Hexagonal Ir2Cu3Al3 from first principles

This crystal was modelled from Ni2Cu3Al3 (P-62m) by replacing Ni by Ir.

Structure relaxed by r2SCAN in our DFT code. Relaxed separately: PBEsol (our DFT code) and the machine-learned potential SevenNet-l3i5.

Computing times, on virtual CPUs of a shared AMD EPYC server
Method | k-points | One run
r2SCAN (our DFT code) | 7×7×15 | 71 s on 1 CPU
PBEsol (our DFT code) | 7×7×15 | 43 s on 1 CPU
revTPSS (VASP) | 7×7×15 | not given
SCAN+rVV10 (VASP) | 7×7×15 | not given
HSE12s (our DFT code) | 6×6×12 | 61 s on 8 CPUs
HSE06 (our DFT code) | 6×6×12 | 52 s on 8 CPUs
SevenNet-l3i5 | n/a | under 1 s on 1 CPU
One run is the wall time to compute the 8-atom cell from scratch, at fixed geometry with those k-points, plus any analysis of its bands, orbitals and charges, which differs between methods.

The resistivity is only the part that phonons cause in a perfect, ordered crystal, by the Boltzmann equation with harmonic phonons and no thermal expansion. In tests, half of 74 compounds measured 1.1 to 2 times r2SCAN's value, or 1.2 to 2.1 times PBEsol's, in part from their defects. A quarter measured more, carbides often several times as much, and a few about a third less than was computed. Spin-orbit coupling is left out, and can matter with Ir: in tests with Ta, W, Re, Ir and Pt, leaving it out put the resistivity 4 to 36% low. The mean over directions is the inverse of the mean conductivity, and is near a polycrystal's value.

The crystal is hexagonal (P-62m). Its primitive cell in fractional coordinates:
a, b, c = 6.708, 6.708, 2.827 Å; α, β, γ = 90°, 90°, 120°
Al 0 0.3905 0.5
Al 0.3905 0 0.5
Al 0.6095 0.6095 0.5
Ir 0.6667 0.3333 0
Ir 0.3333 0.6667 0
Cu 0 0.7853 0
Cu 0.7853 0 0
Cu 0.2147 0.2147 0

Property | Method and value
Formation energy (eV/atom) | r2SCAN gives −0.466, PBEsol gives −0.414, SevenNet-l3i5 gives −0.445
Volume per atom (Å³) | r2SCAN gives 13.77, PBEsol gives 13.66, SevenNet-l3i5 gives 14.38
Resistivity from phonons at 300 K (mean over directions), in μΩ cm | r2SCAN gives 13.3, PBEsol gives 13.0
Bulk modulus (GPa) | PBEsol gives 169, SevenNet-l3i5 gives 128

It has no band gap in r2SCAN. It has none in HSE12s or HSE06 either.

At 0 K, r2SCAN finds no imaginary vibration in a supercell of 160 atoms.